Orthorhombic Ba4SnPbO8 from first principles

This crystal was modelled from Ba2PbO4 (I4/mmm) by replacing 50% of the Pb by Sn in an ordered pattern.

We optimised the atoms and lattice with plane-wave r2SCAN in VASP, keeping the symmetry. We then ran the hybrid HSE06@PBE (GPAW) on the result. For comparison we relaxed it with PBE (VASP) and the machine-learned potential SevenNet-l3i5.

Computing times, on virtual CPUs of a shared server
Method | k-points | One run
r2SCAN (VASP) | 5×5×5 | not given
r2SCAN (GPAW) | 5×5×5 | 21 min on 8 CPUs
PBE (VASP) | 5×5×5 | not given
r2SCAN+D3(BJ) (VASP) | 5×5×5 | not given
HSE06@PBE (GPAW) | 3×3×3 | 3.6 min on 8 CPUs
SevenNet-l3i5 | n/a | under 1 s on 1 CPU
One run is the wall time to compute the 14-atom cell from scratch, at fixed geometry with those k-points, plus any analysis of its bands, orbitals and charges, which differs between methods.

Spin-orbit coupling is left out of the properties listed below, though the crystal holds Pb. A static permittivity above about 25 can be sensitive to the pseudopotential for Ba. Programs then differ by 10 to 40%, and two that agree can share an error.

Band gap (eV): r2SCAN gives 2.32, HSE06@PBE gives 3.21, PBE gives 1.63
Formation energy (eV/atom): r2SCAN gives −2.455, PBE gives −2.189, SevenNet-l3i5 gives −2.160
Volume per atom (Å³): r2SCAN gives 17.12, PBE gives 17.59, SevenNet-l3i5 gives 17.79
Mean static permittivity: PBE gives 27.6
Harmonic-mean electron mass (m_e): r2SCAN gives 0.475, PBE gives 0.457
Mean electronic permittivity: PBE gives 4.75

In r2SCAN the gap is direct in this ordered cell; the valence edge is mainly O p; the conduction edge is mainly O p and Pb s.

At 0 K, PBE finds it unstable, with imaginary vibration at the zone centre (down to 48i cm⁻¹).

Orthorhombic, Cmmm (No. 65), with a = 6.009 Å, b = 13.280 Å, c = 6.008 Å
O 8o (0.243, 0, 0.244), 4i (0, 0.1568, 0), 4j (0, 0.3383, 1/2)
Ba 4j (0, 0.1442, 1/2), 4i (0, 0.3536, 0)
Sn 2a (0, 0, 0)
Pb 2c (0, 1/2, 1/2)

Sn has 6 O at 2.07 to 2.08 Å; Pb has 6 O at 2.15 to 2.18 Å.